Relaxed structures: SnGe8Si

Biaxial strain was applied to SnGe8Si in the (001) plane. Positive strain is tensile. Indices refer to the conventional cell of the ordered crystal (Cm). The atoms and the rest of the lattice relaxed, so that the only stress is the imposed one.

SnGe8Si (Cm), -1.5% biaxial strain in the (001) plane, relaxed in PBEsol:
{"group": "Cm", "cell": {"a": 13.234, "b": 3.999, "c": 9.936, "beta": 118.64}, "sites": [["Ge", "2a", 0.1002, 0.5, 0.415], ["Ge", "2a", 0.1989, 0, 0.8041], ["Ge", "2a", 0.2014, 0, 0.5586], ["Ge", "2a", 0.2978, 0.5, 0.9506], ["Ge", "2a", 0.3147, 0.5, 0.2079], ["Ge", "2a", 0.3969, 0, 0.5907], ["Ge", "2a", 0.4906, 0.5, 0.9804], ["Ge", "2a", 0.4957, 0.5, 0.7383], ["Si", "2a", 0.4028, 0, 0.3528], ["Sn", "2a", 0.1009, 0.5, 0.1515]]}

SnGe8Si (Cm), +1.5% biaxial strain in the (001) plane, relaxed in PBEsol:
{"group": "Cm", "cell": {"a": 13.637, "b": 4.121, "c": 9.918, "beta": 120.39}, "sites": [["Ge", "2a", 0.0039, 0, 0.2616], ["Ge", "2a", 0.0098, 0, 0.018], ["Ge", "2a", 0.1035, 0.5, 0.4082], ["Ge", "2a", 0.1857, 0, 0.7912], ["Ge", "2a", 0.2017, 0, 0.0508], ["Ge", "2a", 0.2985, 0.5, 0.443], ["Ge", "2a", 0.3016, 0.5, 0.1958], ["Ge", "2a", 0.4006, 0, 0.585], ["Si", "2a", 0.0965, 0.5, 0.6471], ["Sn", "2a", 0.3983, 0, 0.8495]]}

SnGe8Si (Cm), +3% biaxial strain in the (001) plane, relaxed in PBEsol:
{"group": "Cm", "cell": {"a": 13.839, "b": 4.181, "c": 9.92, "beta": 121.3}, "sites": [["Ge", "2a", 0.0039, 0, 0.2615], ["Ge", "2a", 0.0099, 0, 0.0172], ["Ge", "2a", 0.1036, 0.5, 0.4078], ["Ge", "2a", 0.1858, 0, 0.7907], ["Ge", "2a", 0.2015, 0, 0.0513], ["Ge", "2a", 0.2986, 0.5, 0.4437], ["Ge", "2a", 0.3017, 0.5, 0.1958], ["Ge", "2a", 0.4009, 0, 0.5851], ["Si", "2a", 0.0962, 0.5, 0.6471], ["Sn", "2a", 0.398, 0, 0.8499]]}

SnGe8Si (Cm), +3% biaxial strain in the (001) plane, other dimensions held, relaxed in PBEsol:
{"group": "Cm", "cell": {"a": 13.839, "b": 4.181, "c": 9.998, "beta": 120.24}, "sites": [["Ge", "2a", 0.0991, 0.5, 0.4147], ["Ge", "2a", 0.1985, 0, 0.8042], ["Ge", "2a", 0.2012, 0, 0.5563], ["Ge", "2a", 0.2985, 0.5, 0.949], ["Ge", "2a", 0.314, 0.5, 0.2091], ["Ge", "2a", 0.3967, 0, 0.5924], ["Ge", "2a", 0.4904, 0.5, 0.9828], ["Ge", "2a", 0.4963, 0.5, 0.7388], ["Si", "2a", 0.4037, 0, 0.3529], ["Sn", "2a", 0.1016, 0.5, 0.1499]]}
